Relaxed structures: AlN

In strained AlN, one Al atom in 18 was replaced by Mg, Fe or Ge. All runs used one cell of 36 atoms, in which the atoms and the lattice normal to the strained plane relaxed.

Mg substituting for Al in AlN (P63mc), under -0.5% of biaxial strain in the (0001) plane, 1 in 18, spin-polarized, relaxed in PBEsol (VASP):
{"group": "R3m", "cell": {"a": 9.294, "c": 15.119}, "sites": [["Al", "3a", 0, 0, 0.2781], ["Al", "3a", 0, 0, 0.9436], ["Al", "9b", 0.109, 0.5545, 0.1104], ["Al", "9b", 0.111, 0.2219, 0.111], ["Al", "9b", 0.1111, 0.2222, 0.779], ["Al", "18c", 0.0011, 0.3339, 0.945], ["Mg", "3a", 0, 0, 0.6115], ["N", "3a", 0, 0, 0.0706], ["N", "3a", 0, 0, 0.4049], ["N", "3a", 0, 0, 0.7461], ["N", "9b", 0.0951, 0.5476, 0.2342], ["N", "9b", 0.1098, 0.5549, 0.5718], ["N", "9b", 0.1109, 0.2218, 0.2376], ["N", "18c", 0.0009, 0.3339, 0.7372]]}

Fe substituting for Al in AlN (P63mc), under -0.5% of biaxial strain in the (0001) plane, 1 in 18, spin-polarized, relaxed in PBEsol (VASP):
{"group": "R3m", "cell": {"a": 9.294, "c": 15.045}, "sites": [["Al", "3a", 0, 0, 0.2773], ["Al", "3a", 0, 0, 0.944], ["Al", "9b", 0.1098, 0.5549, 0.4452], ["Al", "9b", 0.111, 0.5555, 0.1105], ["Al", "9b", 0.1111, 0.2221, 0.1109], ["Al", "18c", 0.0007, 0.3339, 0.9447], ["Fe", "3a", 0, 0, 0.6119], ["N", "3a", 0, 0, 0.0709], ["N", "3a", 0, 0, 0.4038], ["N", "3a", 0, 0, 0.7419], ["N", "9b", 0.1052, 0.5526, 0.2364], ["N", "9b", 0.1103, 0.5552, 0.5716], ["N", "9b", 0.1111, 0.2222, 0.2375], ["N", "18c", 0.0002, 0.3335, 0.7376]]}

Ge substituting for Al in AlN (P63mc), under -0.5% of biaxial strain in the (0001) plane, 1 in 18, spin-polarized, relaxed in PBEsol (VASP):
{"group": "R3m", "cell": {"a": 9.294, "c": 15.16}, "sites": [["Al", "3a", 0, 0, 0.2773], ["Al", "3a", 0, 0, 0.944], ["Al", "9b", 0.1089, 0.5545, 0.109], ["Al", "9b", 0.1092, 0.5546, 0.4476], ["Al", "9b", 0.111, 0.2221, 0.1106], ["Al", "18c", 0.0013, 0.3336, 0.9449], ["Ge", "3a", 0, 0, 0.6126], ["N", "3a", 0, 0, 0.0708], ["N", "3a", 0, 0, 0.4037], ["N", "3a", 0, 0, 0.7474], ["N", "9b", 0.1024, 0.5512, 0.2341], ["N", "9b", 0.1095, 0.5547, 0.5726], ["N", "9b", 0.1106, 0.5553, 0.9039], ["N", "18c", 0.0013, 0.3334, 0.737]]}
